Relaxed structures: Mg2CdZnO4

In Mg2CdZnO4, one O atom in 16 (next to 1 Cd and 3 Zn) was replaced by N, F or P. All runs used one cell of 32 atoms, in which the atoms and the lattice relaxed.

Mg2CdZnO4 (P3m1), relaxed in r2SCAN:
{"group": "P3m1", "cell": {"a": 3.325, "c": 10.751}, "sites": [["Cd", "1c", "2/3", "1/3", 0.2447], ["Mg", "1b", "1/3", "2/3", 0.5154], ["Mg", "1c", "2/3", "1/3", 0.752], ["O", "1b", "1/3", "2/3", 0.3331], ["O", "1b", "1/3", "2/3", 0.802], ["O", "1c", "2/3", "1/3", 0.0381], ["O", "1c", "2/3", "1/3", 0.5694], ["Zn", "1b", "1/3", "2/3", 0.9848]]}

N substituting for O (next to 1 Cd and 3 Zn) in Mg2CdZnO4 (P3m1), 1 in 16, relaxed in r2SCAN:
{"group": "P3m1", "cell": {"a": 6.629, "c": 10.785}, "sites": [["Cd", "1a", 0, 0, 0.7607], ["Cd", "3d", 0.5014, 0.0027, 0.7559], ["Mg", "1a", 0, 0, 0.2462], ["Mg", "1b", "1/3", "2/3", 0.4865], ["Mg", "3d", 0.0005, 0.5003, 0.2486], ["Mg", "3d", 0.3325, 0.1663, 0.4832], ["N", "1a", 0, 0, 0.9601], ["O", "1a", 0, 0, 0.4287], ["O", "1b", "1/3", "2/3", 0.1967], ["O", "1b", "1/3", "2/3", 0.6693], ["O", "3d", 0.0011, 0.5005, 0.4308], ["O", "3d", 0.3315, 0.1658, 0.6653], ["O", "3d", 0.3356, 0.1678, 0.1986], ["O", "3d", 0.5008, 0.0017, 0.962], ["Zn", "1b", "1/3", "2/3", 0.0146], ["Zn", "3d", 0.3263, 0.1632, 0.0156]]}

N substituting for O (next to 1 Cd and 3 Zn) in Mg2CdZnO4 (P3m1), 1 in 16, relaxed in PBEsol:
{"group": "P3m1", "cell": {"a": 6.632, "c": 10.766}, "sites": [["Cd", "1a", 0, 0, 0.7622], ["Cd", "3d", 0.5015, 0.003, 0.7564], ["Mg", "1a", 0, 0, 0.2452], ["Mg", "1b", "1/3", "2/3", 0.4868], ["Mg", "3d", 0.0006, 0.5003, 0.2478], ["Mg", "3d", 0.3325, 0.1662, 0.4833], ["N", "1a", 0, 0, 0.9604], ["O", "1a", 0, 0, 0.4287], ["O", "1b", "1/3", "2/3", 0.196], ["O", "1b", "1/3", "2/3", 0.6707], ["O", "3d", 0.0012, 0.5006, 0.431], ["O", "3d", 0.331, 0.1655, 0.6665], ["O", "3d", 0.3357, 0.1678, 0.1982], ["O", "3d", 0.5008, 0.0017, 0.9617], ["Zn", "1b", "1/3", "2/3", 0.0137], ["Zn", "3d", 0.3255, 0.1627, 0.0148]]}

F substituting for O (next to 1 Cd and 3 Zn) in Mg2CdZnO4 (P3m1), 1 in 16, relaxed in r2SCAN:
{"group": "P3m1", "cell": {"a": 6.667, "c": 10.883}, "sites": [["Cd", "1a", 0, 0, 0.7422], ["Cd", "3d", 0.0015, 0.5008, 0.7547], ["F", "1a", 0, 0, 0.9705], ["Mg", "1a", 0, 0, 0.2495], ["Mg", "1b", "1/3", "2/3", 0.485], ["Mg", "3d", 0.0019, 0.501, 0.2499], ["Mg", "3d", 0.3349, 0.1675, 0.4842], ["O", "1a", 0, 0, 0.4299], ["O", "1b", "1/3", "2/3", 0.1986], ["O", "1b", "1/3", "2/3", 0.6646], ["O", "3d", 0.0001, 0.5, 0.4292], ["O", "3d", 0.0023, 0.5011, 0.9628], ["O", "3d", 0.3332, 0.1666, 0.1976], ["O", "3d", 0.338, 0.169, 0.6641], ["Zn", "1b", "1/3", "2/3", 0.017], ["Zn", "3d", 0.3592, 0.1796, 0.0191]]}

F substituting for O (next to 1 Cd and 3 Zn) in Mg2CdZnO4 (P3m1), 1 in 16, relaxed in PBEsol:
{"group": "P3m1", "cell": {"a": 6.671, "c": 10.865}, "sites": [["Cd", "1a", 0, 0, 0.7414], ["Cd", "3d", 0.0018, 0.5009, 0.7553], ["F", "1a", 0, 0, 0.97], ["Mg", "1a", 0, 0, 0.2486], ["Mg", "1b", "1/3", "2/3", 0.4854], ["Mg", "3d", 0.0019, 0.5009, 0.2493], ["Mg", "3d", 0.335, 0.1675, 0.4845], ["O", "1a", 0, 0, 0.4301], ["O", "1b", "1/3", "2/3", 0.1981], ["O", "1b", "1/3", "2/3", 0.666], ["O", "3d", 0.0002, 0.5001, 0.4295], ["O", "3d", 0.0027, 0.5013, 0.9621], ["O", "3d", 0.3333, 0.1666, 0.1972], ["O", "3d", 0.3386, 0.1693, 0.6655], ["Zn", "1b", "1/3", "2/3", 0.0166], ["Zn", "3d", 0.3602, 0.1801, 0.0187]]}

P substituting for O (next to 1 Cd and 3 Zn) in Mg2CdZnO4 (P3m1), 1 in 16, relaxed in r2SCAN:
{"group": "P3m1", "cell": {"a": 6.697, "c": 10.948}, "sites": [["Cd", "1a", 0, 0, 0.7145], ["Cd", "3d", 0.5026, 0.0053, 0.7581], ["Mg", "1a", 0, 0, 0.2499], ["Mg", "1b", "1/3", "2/3", 0.4929], ["Mg", "3d", 0.0052, 0.5026, 0.2525], ["Mg", "3d", 0.3392, 0.1696, 0.4802], ["O", "1a", 0, 0, 0.4317], ["O", "1b", "1/3", "2/3", 0.1966], ["O", "1b", "1/3", "2/3", 0.6751], ["O", "3d", 0.0055, 0.5028, 0.4305], ["O", "3d", 0.3386, 0.1693, 0.2052], ["O", "3d", 0.3526, 0.1763, 0.6579], ["O", "3d", 0.5008, 0.0017, 0.9658], ["P", "1a", 0, 0, 0.9371], ["Zn", "1b", "1/3", "2/3", 0.0163], ["Zn", "3d", 0.3534, 0.1767, 0.026]]}

P substituting for O (next to 1 Cd and 3 Zn) in Mg2CdZnO4 (P3m1), 1 in 16, relaxed in PBEsol:
{"group": "P3m1", "cell": {"a": 6.694, "c": 10.937}, "sites": [["Cd", "1a", 0, 0, 0.7168], ["Cd", "3d", 0.5027, 0.0054, 0.7584], ["Mg", "1a", 0, 0, 0.2485], ["Mg", "1b", "1/3", "2/3", 0.4936], ["Mg", "3d", 0.0054, 0.5027, 0.2521], ["Mg", "3d", 0.3386, 0.1693, 0.4805], ["O", "1a", 0, 0, 0.431], ["O", "1b", "1/3", "2/3", 0.1958], ["O", "1b", "1/3", "2/3", 0.6765], ["O", "3d", 0.0057, 0.5028, 0.4307], ["O", "3d", 0.3389, 0.1694, 0.2047], ["O", "3d", 0.3518, 0.1759, 0.6591], ["O", "3d", 0.5006, 0.0013, 0.9648], ["P", "1a", 0, 0, 0.9377], ["Zn", "1b", "1/3", "2/3", 0.0155], ["Zn", "3d", 0.354, 0.177, 0.0255]]}
